Relaxed structures: Sc2Pd4ZnIn

The Zn and In atoms of Sc2Pd4ZnIn were arranged in different patterns on the sites that they share. All patterns used one cell of 24 atoms with 6 of these sites, and the atoms and the lattice relaxed.

Sc2Pd4ZnIn (C2/m), R-3m order, relaxed in r2SCAN (VASP):
{"group": "C2/m", "cell": {"a": 7.858, "b": 4.55, "c": 7.913, "beta": 109.25}, "sites": [["In", "2d", 0, 0.5, 0.5], ["Pd", "4i", 0.1208, 0, 0.362], ["Pd", "4i", 0.1276, 0.5, 0.8824], ["Sc", "4i", 0.2483, 0.5, 0.2448], ["Zn", "2a", 0, 0, 0]]}

Sc2Pd4ZnIn (C2/m), R-3m order, relaxed in PBEsol (VASP):
{"group": "C2/m", "cell": {"a": 7.793, "b": 4.513, "c": 7.845, "beta": 109.25}, "sites": [["In", "2d", 0, 0.5, 0.5], ["Pd", "4i", 0.1211, 0, 0.3625], ["Pd", "4i", 0.1275, 0.5, 0.8823], ["Sc", "4i", 0.2484, 0.5, 0.2449], ["Zn", "2a", 0, 0, 0]]}

Sc2Pd4ZnIn (C2/m), C2/m order, relaxed in PBEsol (VASP):
{"group": "C2/m", "cell": {"a": 7.873, "b": 13.439, "c": 7.886, "beta": 110.6}, "sites": [["In", "2a", 0, 0, 0], ["In", "4h", 0, 0.1691, 0.5], ["Pd", "4i", 0.1185, 0.5, 0.8675], ["Pd", "4i", 0.1392, 0, 0.3889], ["Pd", "8j", 0.1173, 0.3403, 0.3645], ["Pd", "8j", 0.1303, 0.1729, 0.884], ["Sc", "4i", 0.2476, 0, 0.7624], ["Sc", "8j", 0.2474, 0.1669, 0.254], ["Zn", "2d", 0, 0.5, 0.5], ["Zn", "4g", 0, 0.3361, 0]]}

Sc2Pd4ZnIn (C2), relaxed in PBEsol (VASP):
{"group": "C2", "cell": {"a": 7.832, "b": 13.502, "c": 7.851, "beta": 109.78}, "sites": [["In", "2a", 0, 0.667, 0], ["In", "2b", 0, 0.1689, 0.5], ["In", "2b", 0, 0.8355, 0.5], ["Pd", "4c", 0.1183, 0.1704, 0.8802], ["Pd", "4c", 0.1186, 0.34, 0.3652], ["Pd", "4c", 0.1204, 0.66, 0.3819], ["Pd", "4c", 0.1282, 0.4977, 0.8698], ["Pd", "4c", 0.1314, 0.84, 0.8858], ["Pd", "4c", 0.1332, 0.0021, 0.3707], ["Sc", "4c", 0.2478, 0.8334, 0.254], ["Sc", "4c", 0.2485, 0.0023, 0.7555], ["Sc", "4c", 0.2495, 0.1697, 0.2463], ["Zn", "2a", 0, 0.0032, 0], ["Zn", "2a", 0, 0.3375, 0], ["Zn", "2b", 0, 0.498, 0.5]]}
